Relaxed structures from a DFT study of Si on O's site in BaTiO3 (P4mm)

They can include metastable forms and reference structures, such as a clean host or a free molecule. Learned potentials proposed many of the starting structures, and made any amorphous part.

A periodic cell (Ba12O35SiTi12, charge +3, atomic moments summing to 0.8 μB), relaxed in r2SCAN:
60
Lattice="-3.972 -7.944 -4.1134 3.972 -7.944 4.1134 -7.944 3.972 4.1134" pbc="T T T"
Ti -5.976 -5.923 -2.174
O -7.92 -5.972 -2.059
Ti -2.024 -5.857 -2.09
O -5.94 -7.977 -2.015
O -3.926 -6.027 -1.964
O -2.002 -3.988 -1.996
O -1.919 -12.03 -1.873
Si -1.587 -8.606 -1.296
Ba -7.918 -3.972 -0.09
Ba -3.975 -11.887 0.017
Ba 0.01 -11.839 0.023
O -1.956 -9.533 0.042
Ba -11.907 -3.974 -0.004
Ba -3.998 -3.982 -0.016
O -5.965 -2.007 0.042
O -1.936 -13.917 0.114
O -5.96 -9.928 0.143
Ba -4.148 -7.876 0.091
O -1.974 -6.002 0.138
O -2.008 -2.014 0.054
O -6.031 -5.91 0.175
Ti -10.213 -6.416 1.571
Ti -5.99 -1.997 1.934
Ti -2.059 -1.984 1.897
O -1.972 -11.906 2.034
Ti -5.921 -9.97 1.978
Ti -5.853 -5.914 2.028
Ti -1.891 -5.908 2.006
O -0.049 -2.098 1.995
O -5.97 -0.029 2.034
O -5.949 -11.915 2.094
O -3.972 -9.892 2.095
O -0.027 -9.897 2.107
Ti -1.937 -9.803 2.127
O -6.058 -7.876 2.145
O -4.028 -5.954 2.113
O -8.347 -5.62 2.146
O -2.013 -3.982 2.087
O -7.92 -2.033 2.126
O -3.975 -1.991 2.069
O -7.901 -9.948 2.181
O 2.051 -7.956 2.187
O -1.988 -7.93 2.2
O -0.003 -5.933 2.152
O -5.966 -3.945 2.152
Ba -8.029 -0.119 3.979
Ba -3.904 -0.034 4.03
O -5.999 1.896 3.962
Ba -4.004 -7.935 4.094
Ba 0.017 -7.921 4.134
Ba -3.913 -3.957 4.086
O -5.992 -5.922 4.245
O -1.995 -5.939 4.179
O -5.944 -10.014 4.318
O -5.861 -1.927 4.314
Ba -7.609 -3.792 4.399
Ti -1.978 -5.992 6.025
Ti -5.893 -5.939 6.119
O -3.994 -5.986 6.176
Ti -5.789 -2.009 6.18

A periodic cell (Ba12O35SiTi12, charge +4), relaxed in r2SCAN:
60
Lattice="-3.972 -7.944 -4.1134 3.972 -7.944 4.1134 -7.944 3.972 4.1134" pbc="T T T"
Ti -6.079 -5.891 -2.287
O -4.067 -5.708 -2.348
O -5.927 -7.883 -2.107
Ba -0.296 -11.648 -0.2
Ba -4.001 -7.915 -0.087
Ba -7.92 -3.958 -0.12
Ba -3.95 -3.954 -0.105
O -1.955 -1.981 0.031
O -5.953 -9.8 0.096
O -2.053 -9.811 0.121
O -5.931 -5.949 0.07
O -5.919 -1.96 0.059
Ba 0.179 -8.115 0.217
O -2.006 -5.961 0.15
Ti -9.978 -6.018 1.785
Ti -5.986 -10.084 1.913
Ti -5.938 -5.689 1.913
Ti -1.955 -1.956 1.877
Ti -5.802 -1.898 1.883
O -2.076 -11.833 2.05
Ti -2.061 -9.864 1.952
O -7.96 -9.823 1.989
O -7.874 -6.011 1.998
O -0.032 -5.955 2.042
O -9.869 -4.121 2.015
O -5.906 -3.898 2.042
O 0.028 -1.965 1.994
O -3.91 -1.946 2.039
O -5.915 0.043 2.032
O -5.983 -11.879 2.066
O 0.027 -9.909 2.073
O -4.066 -9.784 2.096
O -1.977 -7.902 2.126
O -4.066 -6.049 2.088
Ti -1.927 -5.949 2.101
O -2.005 -3.945 2.074
O -7.736 -1.98 2.058
Ti -9.269 -2.585 2.701
O -6.173 -9.432 3.829
Ba 0.045 -7.913 4.023
Ba -3.943 -3.93 4.032
Ba -0.02 -3.902 4.011
Ba -3.945 0.046 3.987
Ba -3.914 -7.892 4.075
O -5.933 -5.965 4.141
O -1.988 -5.905 4.142
O 1.915 -5.88 4.104
Ba -7.955 0.03 4.065
O -5.967 2.001 4.078
O -5.956 -1.976 4.161
Si -6.524 -9.307 5.411
O -6.052 -7.868 6.037
Ti -2.031 -5.996 6.033
Ti -5.954 -5.898 6.035
Ti -5.904 -1.936 5.983
O -0.036 -5.896 6.138
O -6.015 0.025 6.098
O -3.957 -5.967 6.161
O -5.897 -3.958 6.167
Ba -4.027 -3.945 8.15

A periodic cell (Ba26O77SiTi26, charge -2), relaxed in r2SCAN:
130
Lattice="11.9159 3.972 0 0 11.9159 -4.1134 3.972 0 12.3402" pbc="T T T"
Ti 9.911 9.945 -2.162
Ti 5.955 9.924 -2.113
Ti 1.964 9.958 -2.108
Ti 9.886 13.887 -2.112
O 1.988 7.925 -1.999
O 5.965 7.929 -1.992
O 3.997 9.91 -1.987
O 7.953 9.921 -1.989
O 11.903 9.935 -2.018
O 5.97 11.892 -1.99
O 9.924 11.904 -1.988
O 7.97 13.895 -1.985
O 11.916 13.886 -1.988
O 1.985 11.845 -1.843
Si 1.976 1.98 0.032
Ba 7.932 3.965 -0.01
Ba 4.071 4.069 -0.019
Ba 3.962 7.923 -0.014
Ba 7.952 7.927 -0.014
Ba 11.823 8.039 -0.025
Ba 3.992 11.89 0.037
Ba 7.926 11.918 -0.008
Ba 11.926 11.901 -0.016
O 5.917 1.988 0.14
O 1.98 5.908 0.131
O 5.983 5.979 0.13
O 9.967 5.954 0.12
O 1.989 9.892 0.132
O 5.966 9.898 0.111
O 9.904 9.953 0.125
O 9.943 13.891 0.114
Ti 5.9 1.995 2.045
Ti 1.999 5.906 2
Ti 9.972 5.948 1.997
Ti 5.991 5.971 1.995
Ti 1.97 9.886 1.977
Ti 5.955 9.919 1.98
Ti 9.923 9.929 1.974
Ti 9.911 13.889 1.984
O 5.965 3.984 2.124
O 9.919 3.966 2.123
O 3.97 5.97 2.124
O 7.929 5.963 2.124
O 5.963 7.942 2.115
O 1.982 7.958 2.129
O 9.916 7.958 2.117
O 3.979 9.921 2.111
O 7.945 9.928 2.118
O 11.895 9.941 2.122
O 5.961 11.892 2.073
O 9.93 11.919 2.119
O 7.977 13.903 2.08
O 11.927 13.898 2.109
Ti 1.981 1.972 2.278
O 4.021 1.983 2.251
O 1.976 4.035 2.263
O 11.846 5.957 2.25
Ba 11.891 3.941 4.148
Ba 3.993 3.992 4.149
Ba 7.931 3.967 4.107
Ba 3.97 7.941 4.099
Ba 7.941 7.946 4.101
Ba 11.894 7.962 4.144
Ba 3.961 11.894 4.068
Ba 7.942 11.91 4.063
Ba 11.907 11.912 4.095
O 5.982 1.986 4.201
O 5.956 5.98 4.224
O 9.897 5.963 4.246
O 5.958 9.891 4.178
O 9.927 9.931 4.233
O 9.973 13.9 4.185
O 13.896 13.891 4.226
O 1.96 1.991 4.32
O 13.889 9.961 4.256
Ti 5.94 9.971 6.044
Ti 5.944 1.995 6.134
Ti 5.964 5.994 6.096
Ti 9.929 5.96 6.089
Ti 9.925 9.931 6.078
Ti 13.895 9.934 6.095
O 5.957 11.87 6.055
Ti 9.872 13.91 6.059
Ti 13.859 13.881 6.072
O 3.956 1.989 6.206
O 5.957 3.992 6.191
O 9.929 3.978 6.226
O 13.891 3.972 6.244
Ti 13.892 5.941 6.18
O 3.959 5.975 6.229
O 7.932 5.971 6.23
O 11.881 5.964 6.237
O 5.958 7.944 6.213
O 9.923 7.954 6.232
O 13.885 7.968 6.248
O 3.978 9.922 6.213
O 7.953 9.925 6.216
O 11.905 9.941 6.235
O 9.94 11.915 6.22
O 13.895 11.929 6.24
O 11.941 13.903 6.223
O 5.967 1.979 8.097
Ba 3.962 3.996 8.178
Ba 7.947 3.989 8.17
Ba 11.905 3.962 8.215
Ba 3.978 7.966 8.213
Ba 7.925 7.966 8.214
Ba 11.905 7.955 8.215
Ba 8.036 11.823 8.22
Ba 11.887 11.938 8.219
Ba 15.788 15.783 8.21
O 5.95 6.004 8.287
O 9.922 5.969 8.334
O 13.852 5.96 8.291
O 13.886 9.951 8.337
O 9.954 9.902 8.364
O 5.958 9.974 8.357
O 13.876 13.877 8.363
Ti 5.937 2.007 10.085
O 3.915 1.988 10.156
O 7.995 1.991 10.166
O 5.954 4.015 10.161
Ti 5.961 5.95 10.156
Ti 9.95 5.974 10.179
Ti 13.93 5.952 10.178
O 9.943 3.972 10.326
O 13.89 3.977 10.327
O 7.943 5.962 10.321
O 11.895 5.956 10.327
O 13.884 7.945 10.324

A periodic cell (Ba26O77SiTi26), relaxed in r2SCAN:
130
Lattice="11.9159 3.972 0 0 11.9159 -4.1134 3.972 0 12.3402" pbc="T T T"
Ti 1.969 10.034 -2.152
Ti 9.915 9.95 -2.16
Ti 5.956 9.939 -2.137
O 1.99 11.982 -2.068
Ti 9.891 13.91 -2.139
O 1.989 7.925 -1.994
O 5.941 7.937 -2
O 3.967 9.94 -1.996
O 7.954 9.92 -2.007
O 11.926 9.882 -1.961
O 5.972 11.898 -1.997
O 9.96 11.9 -2.001
O 7.998 13.89 -2.003
O 11.958 13.915 -1.999
Si 1.996 2.309 -0.141
Ba 7.954 3.968 -0.023
Ba 7.951 7.936 -0.027
Ba 3.993 7.964 0.004
Ba 3.989 11.914 0.003
Ba 7.94 11.923 -0.024
Ba 11.894 11.94 0.003
O 5.935 1.989 0.127
Ba 4.196 4.12 0.059
O 1.984 5.962 0.111
O 6.016 6.003 0.137
O 9.959 5.953 0.114
Ba 11.707 8.083 0.056
O 5.971 9.918 0.108
O 1.99 9.953 0.085
O 9.881 9.975 0.137
O 9.947 13.908 0.114
Ti 1.958 9.917 1.939
Ti 5.909 1.999 2.027
Ti 1.998 5.952 1.973
Ti 6.033 5.99 2.001
Ti 9.979 5.956 1.997
Ti 5.955 9.918 1.961
Ti 9.904 9.955 1.992
Ti 9.903 13.916 1.977
O 5.999 3.994 2.135
O 9.934 3.969 2.11
O 3.967 5.978 2.114
O 7.936 5.974 2.132
O 1.985 7.969 2.099
O 5.968 7.955 2.114
O 9.899 7.973 2.131
O 3.98 9.923 2.088
O 7.937 9.94 2.12
O 11.907 9.951 2.115
O 5.959 11.911 2.095
O 9.932 11.927 2.123
O 7.973 13.904 2.086
O 11.938 13.909 2.093
O 4.05 2.008 2.226
Ti 1.985 2.06 2.201
O 1.983 4.034 2.213
O 11.838 5.984 2.224
Ba 3.922 11.849 4.021
Ba 7.974 11.879 4.04
Ba 3.996 4.004 4.131
Ba 7.953 3.965 4.098
Ba 11.895 3.976 4.122
Ba 3.958 7.929 4.081
Ba 7.96 7.934 4.103
Ba 11.894 7.975 4.135
Ba 11.919 11.92 4.089
O 5.994 1.989 4.205
O 5.965 5.984 4.224
O 5.956 9.859 4.196
O 9.93 9.935 4.231
O 13.902 9.951 4.246
O 9.975 13.895 4.191
O 13.902 13.89 4.22
O 1.976 2.016 4.251
O 9.899 5.956 4.253
Ti 5.939 9.84 6.04
Ti 5.944 1.973 6.094
Ti 5.972 5.925 6.065
Ti 9.934 5.968 6.094
Ti 13.898 5.965 6.135
Ti 9.927 9.936 6.085
Ti 13.9 9.944 6.086
O 5.955 11.808 6.076
Ti 9.883 13.897 6.054
Ti 13.864 13.887 6.069
O 3.968 1.987 6.192
O 5.96 3.996 6.18
O 9.923 3.977 6.241
O 13.898 3.979 6.214
O 3.979 5.962 6.24
O 11.894 5.962 6.22
O 9.926 7.944 6.237
O 13.908 7.946 6.245
O 3.983 9.905 6.212
O 7.951 9.912 6.216
O 11.923 9.922 6.235
O 9.958 11.895 6.223
O 13.905 11.911 6.236
O 11.941 13.888 6.22
O 7.922 5.961 6.25
O 5.96 7.924 6.266
O 5.97 2.055 8.116
Ba 3.962 3.99 8.205
Ba 7.95 3.981 8.213
Ba 11.908 3.961 8.205
Ba 3.973 7.941 8.213
Ba 7.938 7.945 8.218
Ba 11.912 7.954 8.21
Ba 8.005 11.869 8.191
Ba 11.902 11.938 8.209
Ba 15.829 15.835 8.183
O 13.861 5.95 8.289
O 9.917 5.967 8.345
O 13.907 9.94 8.346
O 13.91 13.89 8.346
O 5.962 9.942 8.354
O 9.937 9.917 8.352
O 5.953 5.844 8.468
Ti 5.921 1.725 9.973
O 3.934 1.894 10.139
O 7.988 1.897 10.159
Ti 13.929 5.942 10.161
Ti 9.964 5.972 10.184
O 9.934 3.962 10.323
O 13.882 3.963 10.324
O 11.893 5.95 10.317
Ti 5.965 6.096 10.306
O 13.9 7.923 10.318
O 7.922 5.918 10.379
O 5.961 3.529 10.941

A periodic cell (Ba26O77SiTi26, charge +2), relaxed in r2SCAN:
130
Lattice="11.9159 3.972 0 0 11.9159 -4.1134 3.972 0 12.3402" pbc="T T T"
Ti 9.841 9.982 -2.253
Ti 5.931 9.928 -2.175
Ti 9.949 13.892 -2.164
Ti 1.989 9.803 -2.142
O 11.874 10 -2.084
O 1.992 7.927 -1.991
O 5.964 7.934 -2.009
O 3.997 9.888 -1.99
O 7.93 9.947 -2.034
O 5.989 11.893 -1.988
O 9.894 11.942 -2.03
O 7.968 13.919 -1.987
O 11.914 13.887 -1.998
O 2.071 11.753 -1.849
Ba 11.599 8.235 -0.238
Ba 4.034 4.013 -0.046
Ba 7.928 3.972 -0.045
Ba 3.977 7.922 -0.012
Ba 7.892 7.948 -0.04
Ba 7.935 11.909 0.002
Ba 11.873 11.93 -0.021
O 5.951 1.981 0.149
O 1.953 5.966 0.088
O 5.952 5.952 0.141
O 9.908 5.975 0.06
O 9.918 13.894 0.136
O 1.986 9.878 0.162
O 5.979 9.893 0.178
O 9.819 10.011 0.165
Ba 4.113 11.763 0.17
Si 1.436 2.538 0.85
O 1.949 3.821 1.872
Ti 1.927 6.013 1.919
Ti 9.846 5.963 1.908
O 12.083 5.971 1.877
Ti 6.063 1.963 1.983
Ti 5.9 5.931 1.984
Ti 1.957 9.934 1.996
Ti 5.968 9.879 2.032
Ti 9.873 9.945 2.016
Ti 9.894 13.888 1.984
O 5.97 3.966 2.133
O 9.973 3.999 2.091
O 3.959 5.907 2.105
O 7.978 5.952 2.093
O 1.967 7.891 2.123
O 9.94 7.936 2.088
O 11.908 9.91 2.093
O 11.91 13.884 2.128
O 13.896 15.861 2.136
O 5.955 7.916 2.154
O 3.965 9.892 2.155
O 7.929 9.908 2.18
O 5.961 11.902 2.157
O 9.911 11.921 2.16
O 4.114 1.899 2.268
Ti 2.372 1.574 2.611
Ba 11.865 3.916 4.147
Ba 4.004 3.993 4.149
Ba 7.958 3.972 4.104
Ba 3.95 7.92 4.104
Ba 7.944 7.919 4.11
Ba 11.912 7.922 4.064
Ba 3.966 11.892 4.125
Ba 7.917 11.922 4.128
Ba 11.892 11.904 4.102
O 5.956 5.947 4.228
O 9.981 5.95 4.205
O 9.913 9.927 4.22
O 13.885 9.858 4.196
O 13.881 13.886 4.226
O 5.985 1.973 4.271
O 5.949 9.934 4.252
O 9.889 13.904 4.255
O 1.926 2.026 4.38
Ti 5.958 1.979 6.103
Ti 5.961 5.948 6.084
Ti 9.946 5.95 6.065
Ti 5.949 9.904 6.09
Ti 9.918 9.919 6.066
Ti 13.875 9.897 6.054
Ti 9.9 13.905 6.085
Ti 13.875 13.863 6.06
O 5.947 3.975 6.226
O 9.924 3.968 6.224
O 3.964 5.958 6.203
O 7.944 5.953 6.201
O 9.915 7.947 6.205
O 5.952 7.955 6.223
O 3.958 9.927 6.219
O 7.926 9.945 6.229
O 11.893 9.932 6.195
O 9.896 11.924 6.231
O 13.883 11.919 6.191
O 11.893 13.901 6.224
O 3.966 1.978 6.255
O 7.944 1.988 6.254
O 11.892 5.944 6.267
Ti 13.894 5.941 6.261
O 13.89 7.961 6.267
O 5.921 11.973 6.296
Ba 11.882 3.949 8.223
Ba 3.953 3.998 8.192
Ba 7.938 3.983 8.198
Ba 3.959 7.926 8.17
Ba 7.946 7.925 8.18
Ba 11.88 7.945 8.197
Ba 7.943 11.9 8.207
Ba 11.889 11.921 8.164
Ba 15.837 15.815 8.174
O 5.94 2.004 8.331
O 13.877 5.942 8.302
O 5.961 5.968 8.317
O 9.911 5.956 8.338
O 9.906 9.933 8.33
O 13.852 9.972 8.272
O 13.893 13.906 8.338
O 5.958 9.919 8.362
Ti 5.901 2.011 10.15
Ti 5.956 5.926 10.165
Ti 13.874 5.935 10.193
Ti 9.925 5.97 10.168
O 13.823 7.978 10.244
O 3.919 2.022 10.3
O 5.915 4.008 10.312
O 9.917 3.97 10.341
O 13.887 3.983 10.321
O 11.9 5.947 10.321
O 7.932 5.956 10.332
O 7.88 2.014 10.414

A periodic cell (Ba26O77SiTi26, charge +4), relaxed in r2SCAN:
130
Lattice="11.9159 3.972 0 0 11.9159 -4.1134 3.972 0 12.3402" pbc="T T T"
Ti 2.012 9.905 -2.18
Ti 5.938 9.961 -2.175
Ti 9.83 9.981 -2.218
Ti 9.979 13.915 -2.17
O 1.893 11.797 -2.087
O 5.897 7.938 -2.002
O 2.003 7.982 -2.005
O 7.926 9.94 -2.036
O 3.96 9.964 -1.983
O 5.997 11.89 -1.972
O 9.927 11.925 -2.033
O 7.993 13.915 -1.984
O 11.912 13.877 -2.009
O 1.778 2.435 -0.193
Ba 11.604 8.179 -0.159
Ba 4.061 3.996 0.029
Ba 7.943 3.989 -0.049
O 1.943 5.974 0.02
O 9.848 5.991 0.024
Ba 4.006 7.965 0.015
Ba 7.893 7.97 -0.045
Ba 7.957 11.924 0.009
Ba 11.853 11.974 -0.007
O 5.994 1.983 0.142
O 5.953 5.973 0.148
O 2.003 9.968 0.127
O 9.839 10.014 0.143
O 9.921 13.922 0.135
O 6.011 9.887 0.22
Ba 4.252 11.703 0.302
Si 1.432 2.615 1.397
O 11.837 6.169 1.831
O 1.828 4.092 1.935
Ti 9.809 5.988 1.905
Ti 1.926 6.077 1.897
Ti 6.115 1.981 1.971
Ti 5.91 5.936 1.986
Ti 1.971 9.984 1.967
Ti 9.905 9.959 2.002
Ti 9.908 13.908 1.987
O 5.987 3.965 2.127
O 9.973 4.024 2.076
O 3.95 5.944 2.09
O 7.948 5.968 2.096
O 1.965 7.94 2.072
O 9.879 7.985 2.083
Ti 6.032 9.839 2.097
O 11.884 9.987 2.081
O 9.899 11.955 2.141
O 11.916 13.919 2.112
O 4.166 1.95 2.177
O 5.969 7.919 2.169
O 3.966 9.9 2.168
O 7.931 9.942 2.194
O 5.979 11.944 2.214
Ti 2.629 1.317 2.797
Ba 3.992 4.013 4.145
Ba 7.969 3.98 4.108
Ba 11.842 3.956 4.145
Ba 3.945 7.923 4.097
Ba 7.968 7.914 4.121
Ba 11.902 7.957 4.115
Ba 3.969 11.883 4.131
Ba 7.963 11.926 4.114
Ba 11.902 11.934 4.092
O 5.947 5.945 4.233
O 9.963 5.971 4.204
O 5.96 9.907 4.248
O 9.929 9.941 4.22
O 13.877 9.915 4.211
O 9.913 13.924 4.25
O 13.89 13.906 4.238
O 1.971 1.972 4.337
O 5.978 1.98 4.299
Ti 5.994 1.984 6.13
Ti 5.98 5.901 6.08
Ti 9.963 5.961 6.063
Ti 5.97 9.809 6.096
Ti 9.938 9.935 6.06
Ti 13.894 9.925 6.053
Ti 9.969 13.936 6.079
Ti 13.916 13.878 6.063
O 5.938 3.997 6.237
O 9.925 3.998 6.226
O 3.945 5.967 6.21
O 7.923 5.972 6.212
O 11.894 5.965 6.238
O 5.945 7.946 6.245
O 9.921 7.963 6.215
O 13.889 7.95 6.238
O 3.964 9.944 6.231
O 7.924 9.945 6.231
O 11.896 9.948 6.212
O 9.887 11.943 6.231
O 13.885 11.943 6.21
O 11.895 13.923 6.22
O 3.951 1.986 6.269
O 7.943 2.02 6.267
O 13.914 3.97 6.257
Ti 13.934 5.969 6.324
O 5.934 11.926 6.26
Ba 3.938 4.019 8.19
Ba 7.973 3.998 8.199
Ba 11.899 3.975 8.22
Ba 3.942 7.928 8.167
Ba 7.982 7.932 8.172
Ba 11.884 7.96 8.204
Ba 7.996 11.919 8.175
Ba 11.909 11.93 8.161
Ba 15.833 15.871 8.198
O 13.869 5.97 8.278
O 5.969 9.907 8.331
O 9.906 9.954 8.342
O 13.865 9.966 8.305
O 13.901 13.923 8.336
O 5.933 2.102 8.402
O 5.96 5.905 8.401
O 9.9 5.97 8.351
Ti 5.948 1.796 10.211
Ti 9.951 5.975 10.182
Ti 13.906 5.963 10.233
Ti 5.955 6.19 10.237
O 3.924 2.081 10.281
O 13.899 4.032 10.32
O 4.013 5.933 10.293
O 11.866 5.974 10.307
O 13.829 7.982 10.271
O 7.832 2.086 10.384
O 9.913 3.97 10.359
O 7.842 5.847 10.38

A periodic cell (Ba26O77SiTi26, charge -1, atomic moments summing to 0.6 μB), relaxed in r2SCAN:
130
Lattice="11.9159 3.972 0 0 11.9159 -4.1134 3.972 0 12.3402" pbc="T T T"
Ti 9.905 9.94 -2.164
Ti 5.947 9.918 -2.121
Ti 1.956 9.961 -2.106
Ti 9.882 13.88 -2.122
O 1.978 7.921 -1.999
O 5.963 7.931 -1.994
O 3.984 9.909 -1.992
O 7.942 9.923 -1.993
O 11.895 9.935 -2.017
O 5.949 11.901 -2
O 9.907 11.903 -1.993
O 7.945 13.9 -1.992
O 11.891 13.88 -1.995
O 1.972 11.832 -1.833
Si 1.991 1.98 0.026
Ba 7.921 3.96 -0.015
Ba 4.047 4.08 -0.027
Ba 3.941 7.928 -0.018
Ba 7.936 7.934 -0.018
Ba 11.826 8.04 -0.03
Ba 3.972 11.888 0.027
Ba 7.917 11.921 -0.019
Ba 11.92 11.903 -0.021
O 5.904 1.988 0.126
O 1.973 5.903 0.136
O 5.975 5.977 0.127
O 9.958 5.952 0.116
O 1.974 9.886 0.136
O 5.954 9.903 0.108
O 9.899 9.949 0.124
O 9.926 13.891 0.111
Ti 5.89 1.991 2.005
Ti 1.966 5.915 2.005
Ti 9.926 5.949 1.977
Ti 5.954 5.973 1.985
Ti 1.962 9.891 1.977
Ti 5.943 9.92 1.972
Ti 9.903 9.935 1.972
Ti 9.906 13.892 1.968
O 5.954 3.984 2.112
O 9.922 3.971 2.114
O 3.979 5.968 2.118
O 7.948 5.959 2.116
O 5.96 7.94 2.108
O 9.922 7.949 2.108
O 1.972 7.95 2.131
O 3.968 9.917 2.109
O 7.936 9.926 2.113
O 11.886 9.943 2.117
O 5.95 11.894 2.072
O 9.913 11.917 2.116
O 7.954 13.901 2.075
O 11.904 13.894 2.112
O 3.982 1.987 2.199
O 11.886 5.958 2.202
Ti 1.936 1.989 2.3
O 1.97 4.046 2.283
Ba 11.884 3.936 4.146
Ba 3.981 3.995 4.144
Ba 7.923 3.966 4.095
Ba 3.959 7.943 4.093
Ba 7.931 7.944 4.095
Ba 11.883 7.968 4.142
Ba 3.953 11.886 4.066
Ba 7.932 11.908 4.065
Ba 11.893 11.919 4.094
O 5.951 1.985 4.203
O 5.954 5.975 4.222
O 9.911 5.96 4.242
O 5.948 9.887 4.18
O 9.917 9.931 4.23
O 9.936 13.902 4.205
O 13.883 13.891 4.229
O 1.966 1.985 4.315
O 13.882 9.967 4.256
Ti 5.933 9.964 6.043
O 5.946 11.871 6.046
Ti 5.941 1.989 6.101
Ti 5.948 5.987 6.087
Ti 9.912 5.959 6.083
Ti 9.91 9.93 6.074
Ti 13.88 9.937 6.091
Ti 9.872 13.906 6.065
Ti 13.859 13.882 6.071
O 3.947 1.986 6.217
O 5.949 3.992 6.189
O 9.918 3.973 6.225
O 13.883 3.961 6.248
Ti 13.881 5.943 6.176
O 3.956 5.974 6.224
O 7.938 5.969 6.227
O 11.89 5.961 6.246
O 5.949 7.947 6.212
O 9.92 7.951 6.23
O 13.88 7.958 6.247
O 3.955 9.919 6.211
O 7.941 9.923 6.216
O 11.896 9.939 6.232
O 9.921 11.914 6.224
O 13.881 11.926 6.24
O 11.912 13.903 6.224
O 5.962 1.98 8.104
Ba 3.956 4.003 8.177
Ba 7.934 3.988 8.171
Ba 11.893 3.957 8.213
Ba 3.972 7.961 8.212
Ba 7.911 7.96 8.212
Ba 11.9 7.953 8.216
Ba 8.018 11.806 8.212
Ba 11.883 11.934 8.214
Ba 15.788 15.776 8.204
O 5.946 6.004 8.292
O 9.921 5.966 8.336
O 13.873 5.955 8.31
O 13.879 9.947 8.336
O 9.939 9.903 8.359
O 5.945 9.974 8.356
O 13.867 13.881 8.359
Ti 5.922 2.005 10.027
O 3.953 1.987 10.215
O 7.958 1.991 10.223
O 5.948 4.016 10.156
Ti 5.946 5.957 10.153
Ti 9.927 5.97 10.177
Ti 13.898 5.951 10.181
O 9.931 3.977 10.332
O 13.887 3.977 10.33
O 7.949 5.963 10.322
O 11.916 5.955 10.331
O 13.888 7.941 10.327

A periodic cell (Ba26O77SiTi26, charge +1, atomic moments summing to 0.6 μB), relaxed in r2SCAN:
130
Lattice="11.9159 3.972 0 0 11.9159 -4.1134 3.972 0 12.3402" pbc="T T T"
Ba 11.687 15.738 -4.046
Ti 9.913 9.916 -2.156
Ti 5.995 9.878 -2.094
Ti 1.967 9.96 -2.125
Ti 9.861 13.858 -2.098
O 1.982 7.934 -1.99
O 5.976 7.919 -1.975
O 3.988 9.893 -1.986
O 7.952 9.902 -1.969
O 11.904 9.942 -2.023
O 5.983 11.882 -1.973
O 9.904 11.893 -1.984
O 7.939 13.883 -1.978
O 11.906 13.872 -1.993
O 1.978 11.838 -1.883
Si 2.031 1.631 -0.181
Ba 4.008 4.03 -0.032
Ba 7.918 3.953 -0.013
Ba 3.969 7.93 -0.014
Ba 7.957 7.911 -0.002
Ba 11.86 7.994 -0.023
Ba 3.988 11.866 0.012
Ba 7.933 11.896 -0.01
Ba 11.902 11.906 -0.02
O 5.925 1.98 0.133
O 1.976 5.936 0.121
O 9.95 5.947 0.121
O 5.958 5.961 0.135
O 1.989 9.892 0.141
O 5.968 9.886 0.123
O 9.92 9.922 0.134
O 9.928 13.876 0.115
Ti 5.915 1.974 2.008
Ti 5.968 5.946 1.985
Ti 9.937 5.947 1.986
Ti 1.982 5.97 1.954
Ti 1.968 9.91 1.973
Ti 5.952 9.906 1.962
Ti 9.913 9.913 1.974
Ti 9.902 13.877 1.978
O 1.98 3.876 2.057
O 5.949 3.971 2.116
O 9.894 3.954 2.136
O 3.952 5.938 2.117
O 7.922 5.957 2.117
O 1.984 7.915 2.118
O 9.917 7.939 2.122
O 3.983 9.919 2.129
O 7.934 9.923 2.131
O 11.913 9.906 2.113
O 5.95 11.899 2.066
O 9.921 11.907 2.126
O 7.96 13.901 2.077
O 11.932 13.889 2.108
O 3.995 1.948 2.192
O 11.876 5.923 2.173
O 5.947 7.951 2.15
Ti 1.971 1.964 2.251
Ba 11.879 3.926 4.127
Ba 3.978 3.973 4.102
Ba 7.932 3.959 4.088
Ba 3.969 7.944 4.099
Ba 7.929 7.945 4.101
Ba 11.894 7.947 4.103
Ba 3.947 11.883 4.098
Ba 7.938 11.907 4.104
Ba 11.897 11.911 4.085
O 1.97 1.942 4.236
O 5.962 1.984 4.213
O 5.948 5.967 4.233
O 9.909 5.961 4.23
O 9.918 9.925 4.227
O 13.892 9.91 4.21
O 9.95 13.907 4.194
O 13.905 13.891 4.218
O 5.959 10.047 4.347
Ti 13.885 9.936 6.047
Ti 5.943 1.93 6.083
Ti 5.955 5.891 6.08
Ti 13.89 5.937 6.145
Ti 9.927 5.955 6.063
Ti 9.931 9.92 6.06
Ti 9.84 13.906 6.057
Ti 13.834 13.887 6.059
O 3.952 1.985 6.2
O 5.946 4.003 6.209
O 9.926 3.977 6.211
O 13.903 3.969 6.238
O 3.96 5.979 6.207
O 7.93 5.979 6.217
O 11.903 5.957 6.21
O 13.887 7.943 6.204
O 5.953 7.988 6.223
O 9.921 7.955 6.215
Ti 5.935 9.808 6.189
O 11.909 9.938 6.205
O 9.937 11.925 6.216
O 13.906 11.916 6.206
O 11.954 13.911 6.212
O 3.999 9.987 6.268
O 7.941 9.98 6.267
O 5.964 12.339 6.817
O 5.982 1.926 8.107
Ba 3.899 4.04 8.126
Ba 7.974 4.01 8.147
Ba 11.892 3.956 8.201
Ba 7.968 7.949 8.22
Ba 11.904 7.949 8.19
Ba 3.925 7.952 8.218
Ba 11.903 11.918 8.204
O 5.944 6.034 8.282
O 9.934 5.965 8.339
O 13.863 5.959 8.283
O 13.874 9.938 8.338
Ba 8.17 11.744 8.31
O 5.958 9.93 8.351
O 9.988 9.876 8.381
O 13.845 13.857 8.373
Ti 5.832 2.258 9.945
Ti 5.943 6.049 10.132
O 3.949 2.078 10.159
O 7.979 2.071 10.199
O 5.937 4.077 10.171
Ti 9.924 5.948 10.181
Ti 13.862 5.954 10.156
O 9.957 3.988 10.338
O 13.906 3.993 10.317
O 7.943 5.968 10.313
O 11.926 5.961 10.324
O 13.885 7.941 10.324
